Computed properties of CaCo4As2 (P42/mnm)

The starting structure is a calculated one from the Alexandria database (agm006029458).

How was it computed?
Our DFT code relaxed the cell in r2SCAN, with our DFT code's soft PAW datasets, plane waves to 500 eV, Gaussian smearing of 0.1 eV. That geometry also served for the hybrid HSE06 (our DFT code). A copy was also relaxed with PBEsol (our DFT code) and the machine-learned potential MACE-MPA-0.

Computing times, on virtual CPUs of a shared AMD EPYC server
Method | k-points | One run
r2SCAN (our DFT code) | 5×5×9 | 1.7 min on 2 CPUs
r2SCAN (VASP) | 5×5×9 | not given
PBEsol (our DFT code) | 5×5×9 | 97 s on 1 CPU
r2SCAN (our DFT code, second run) | 5×5×9 | 1.7 min on 1 CPU
HSE06 (our DFT code) | 5×5×9 | 98 s on 16 CPUs
HISS (our DFT code) | 5×5×9 | 91 s on 16 CPUs
MACE-MPA-0 | n/a | under 1 s on 1 CPU
PBEsol+DMFT (w2dynamics) | 10×6×6 | not given
One run is the wall time to compute the 14-atom cell from scratch, at fixed geometry with those k-points, plus any analysis of its bands, orbitals and charges, which differs between methods. DMFT's k-points and times are for primitive cells, which can have fewer atoms, and one run covers its bands and all the iterations of its loop.

r2SCAN tends to overstate a metal's moments. HSE06 tends to make a metal's bands too wide and its moments too large, so a GGA is often nearer to measurement. The density of states is a broadened average over interpolated bands, and can be 20% or more from the value at the Fermi level itself. The spins were started parallel, and another order may lie lower.

Where are the atoms?
The crystal is tetragonal, P42/mnm (No. 136), with a = 7.244 Å, c = 3.821 Å. Its sites are Ca 2a (0, 0, 0); Co 8i (0.145, 0.585, 0); As 4f (0.283, 0.283, 0).

What is known of its stability?
At 0 K, PBEsol finds no imaginary vibration at the zone centre.

What does the calculation predict?
Formation energy (eV/atom): r2SCAN gives −0.350, PBEsol gives −0.428, MACE-MPA-0 gives −0.387
Spin moment per atom (μB): r2SCAN gives 0.94, HSE06 gives 1.02, PBEsol gives 0.15
Volume per atom (Å³): r2SCAN gives 14.32, PBEsol gives 13.27, MACE-MPA-0 gives 13.96
Bulk modulus (GPa): PBEsol gives 165, MACE-MPA-0 gives 138
Density of states within 0.4 eV of E_F (states/eV per atom): r2SCAN gives 0.70, HSE06 gives 0.38, PBEsol gives 1.00
Shear modulus (GPa): PBEsol gives 87, MACE-MPA-0 gives 72
Debye temperature from elasticity (K): PBEsol gives 474, MACE-MPA-0 gives 434
Highest phonon at Γ (cm⁻¹): PBEsol gives 319, MACE-MPA-0 gives 240

It has no band gap in r2SCAN, and the states at the Fermi level are mainly Co d. It has none in HSE06 or HISS either. Dynamical mean-field theory (PBEsol+DMFT in w2dynamics; U = 7.3 eV and J = 0.88 eV on Co d; a static U of 2 eV on As p) describes the paramagnet at 600 K. Such results depend on U and J, and some true Mott insulators stay metals. The paramagnet is a Fermi liquid. It has a mass enhancement of 1.8 and no large unscreened d moment.